Relaxed structures: GaTeSiAs

A second layer was laid on a sheet of GaTeSiAs, in different stackings. The atoms and the in-plane lattice relaxed, and the threefold axis kept the layers from sliding.

A sheet of GaTeSiAs, relaxed in HSE06+D3 (VASP):
4
Lattice="3.8476 0 0 -1.9238 3.3321 0 0 0 17.783" pbc="T T F"
Te 0 2.221 6.506
Ga 0 0 7.861
Si 0 0 10.245
As 1.924 1.111 11.267

A sheet of GaTeSiAs, relaxed in rev-vdW-DF2 (VASP):
4
Lattice="3.8786 0 0 -1.9393 3.359 0 0 0 17.783" pbc="T T F"
Te 0 2.239 6.483
Ga 0 0 7.855
Si 0 0 10.244
As 1.939 1.12 11.298

A sheet of GaTeSiAs, relaxed in r2SCAN+D3(BJ) (VASP):
4
Lattice="3.8511 0 0 -1.9255 3.3351 0 0 0 17.783" pbc="T T F"
Te 0 2.223 6.514
Ga 0 0 7.866
Si 0 0 10.238
As 1.926 1.112 11.263

A sheet of GaTeSiAs, relaxed in PBEsol+D3(BJ) (GPAW):
4
Lattice="3.8109 0 0 -1.9055 3.3003 0 0 0 17.783" pbc="T T F"
Te 0 2.2 6.487
Ga 0 0 7.862
Si 0 0 10.242
As 1.905 1.1 11.289

A sheet of GaTeSiAs, two layers, parallel, Te over Si, relaxed in HSE06+D3 (VASP):
8
Lattice="3.8475 0 0 -1.9238 3.332 0 0 0 25.5855" pbc="T T F"
Te 0 2.221 6.271
Ga 0 0 7.626
Si 0 0 10.01
As 1.924 1.111 11.031
Te 0 0 14.549
Ga 1.924 1.111 15.902
Si 1.924 1.111 18.286
As 0 2.221 19.308

A sheet of GaTeSiAs, two layers, parallel, Te over Si, relaxed in rev-vdW-DF2 (VASP):
8
Lattice="3.8841 0 0 -1.942 3.3637 0 0 0 25.5855" pbc="T T F"
Te 0 2.242 6.352
Ga 0 0 7.721
Si 0 0 10.111
As 1.942 1.121 11.166
Te 0 0 14.42
Ga 1.942 1.121 15.794
Si 1.942 1.121 18.183
As 0 2.242 19.235

A sheet of GaTeSiAs, two layers, parallel, Te over Si, relaxed in r2SCAN+D3(BJ) (VASP):
8
Lattice="3.8517 0 0 -1.9258 3.3357 0 0 0 25.5855" pbc="T T F"
Te 0 2.224 6.349
Ga 0 0 7.699
Si 0 0 10.07
As 1.926 1.112 11.094
Te 0 0 14.488
Ga 1.926 1.112 15.838
Si 1.926 1.112 18.21
As 0 2.224 19.234

A sheet of GaTeSiAs, two layers, parallel, Te over Si, relaxed in PBEsol+D3(BJ) (GPAW):
8
Lattice="3.8111 0 0 -1.9055 3.3005 0 0 0 25.5855" pbc="T T F"
Te 0 2.2 6.528
Ga 0 0 7.902
Si 0 0 10.279
As 1.906 1.1 11.327
Te 0 0 14.251
Ga 1.906 1.1 15.63
Si 1.906 1.1 18.009
As 0 2.2 19.055

A sheet of GaTeSiAs, two layers, parallel, Te over Te, relaxed in HSE06+D3 (VASP):
8
Lattice="3.8496 0 0 -1.9248 3.3338 0 0 0 25.5855" pbc="T T F"
Te 0 2.223 6.238
Ga 0 0 7.592
Si 0 0 9.975
As 1.925 1.111 10.994
Te 0 2.223 14.585
Ga 0 0 15.937
Si 0 0 18.32
As 1.925 1.111 19.341

A sheet of GaTeSiAs, two layers, parallel, Te over Te, relaxed in rev-vdW-DF2 (VASP):
8
Lattice="3.8919 0 0 -1.946 3.3705 0 0 0 25.5855" pbc="T T F"
Te 0 2.247 6.393
Ga 0 0 7.758
Si 0 0 10.149
As 1.946 1.124 11.198
Te 0 2.247 14.39
Ga 0 0 15.755
Si 0 0 18.145
As 1.946 1.124 19.194

A sheet of GaTeSiAs, two layers, parallel, Te over Te, relaxed in r2SCAN+D3(BJ) (VASP):
8
Lattice="3.8554 0 0 -1.9277 3.3389 0 0 0 25.5855" pbc="T T F"
Te 0 2.226 6.349
Ga 0 0 7.698
Si 0 0 10.069
As 1.928 1.113 11.09
Te 0 2.226 14.493
Ga 0 0 15.839
Si 0 0 18.211
As 1.928 1.113 19.234

A sheet of GaTeSiAs, two layers, parallel, Te over Te, relaxed in PBEsol+D3(BJ) (GPAW):
8
Lattice="3.8307 0 0 -1.9153 3.3174 0 0 0 25.5855" pbc="T T F"
Te 0 2.212 6.628
Ga 0 0 7.991
Si 0 0 10.369
As 1.915 1.106 11.401
Te 0 2.212 14.18
Ga 0 0 15.54
Si 0 0 17.918
As 1.915 1.106 18.956

A sheet of GaTeSiAs, two layers, turned 180°, Te over As, relaxed in HSE06+D3 (VASP):
8
Lattice="3.8455 0 0 -1.9227 3.3303 0 0 0 26.2855" pbc="T T F"
Te 0 2.22 6.28
Ga 0 0 7.636
Si 0 0 10.019
As 1.923 1.11 11.041
Te 1.923 1.11 15.237
Ga 0 0 16.594
Si 0 0 18.977
As 0 2.22 19.999

A sheet of GaTeSiAs, two layers, turned 180°, Te over As, relaxed in rev-vdW-DF2 (VASP):
8
Lattice="3.8788 0 0 -1.9394 3.3591 0 0 0 26.2855" pbc="T T F"
Te 0 2.239 6.293
Ga 0 0 7.665
Si 0 0 10.055
As 1.939 1.12 11.111
Te 1.939 1.12 15.174
Ga 0 0 16.55
Si 0 0 18.94
As 0 2.239 19.993

A sheet of GaTeSiAs, two layers, turned 180°, Te over As, relaxed in r2SCAN+D3(BJ) (VASP):
8
Lattice="3.8486 0 0 -1.9243 3.3329 0 0 0 26.2855" pbc="T T F"
Te 0 2.222 6.321
Ga 0 0 7.674
Si 0 0 10.044
As 1.924 1.111 11.069
Te 1.924 1.111 15.211
Ga 0 0 16.565
Si 0 0 18.936
As 0 2.222 19.961

A sheet of GaTeSiAs, two layers, turned 180°, Te over As, relaxed in PBEsol+D3(BJ) (GPAW):
8
Lattice="3.8072 0 0 -1.9036 3.2971 0 0 0 26.2855" pbc="T T F"
Te 0 2.198 6.46
Ga 0 0 7.836
Si 0 0 10.213
As 1.904 1.099 11.26
Te 1.904 1.099 15.017
Ga 0 0 16.397
Si 0 0 18.776
As 0 2.198 19.823

A sheet of GaTeSiAs, two layers, turned 180°, Te over Si, relaxed in HSE06+D3 (VASP):
8
Lattice="3.8484 0 0 -1.9242 3.3328 0 0 0 25.5855" pbc="T T F"
Te 0 2.222 6.259
Ga 0 0 7.614
Si 0 0 9.997
As 1.924 1.111 11.017
Te 0 0 14.563
Ga 0 2.222 15.915
Si 0 2.222 18.298
As 1.924 1.111 19.32

A sheet of GaTeSiAs, two layers, turned 180°, Te over Si, relaxed in rev-vdW-DF2 (VASP):
8
Lattice="3.8866 0 0 -1.9433 3.3659 0 0 0 25.5855" pbc="T T F"
Te 0 2.244 6.353
Ga 0 0 7.721
Si 0 0 10.11
As 1.943 1.122 11.163
Te 0 0 14.425
Ga 0 2.244 15.794
Si 0 2.244 18.183
As 1.943 1.122 19.234

A sheet of GaTeSiAs, two layers, turned 180°, Te over Si, relaxed in r2SCAN+D3(BJ) (VASP):
8
Lattice="3.8536 0 0 -1.9268 3.3374 0 0 0 25.5855" pbc="T T F"
Te 0 2.225 6.348
Ga 0 0 7.698
Si 0 0 10.067
As 1.927 1.112 11.09
Te 0 0 14.493
Ga 0 2.225 15.84
Si 0 2.225 18.211
As 1.927 1.112 19.235

A sheet of GaTeSiAs, two layers, turned 180°, Te over Si, relaxed in PBEsol+D3(BJ) (GPAW):
8
Lattice="3.8185 0 0 -1.9093 3.3069 0 0 0 25.5855" pbc="T T F"
Te 0 2.205 6.553
Ga 0 0 7.923
Si 0 0 10.298
As 1.909 1.102 11.341
Te 0 0 14.241
Ga 0 2.205 15.609
Si 0 2.205 17.987
As 1.909 1.102 19.03
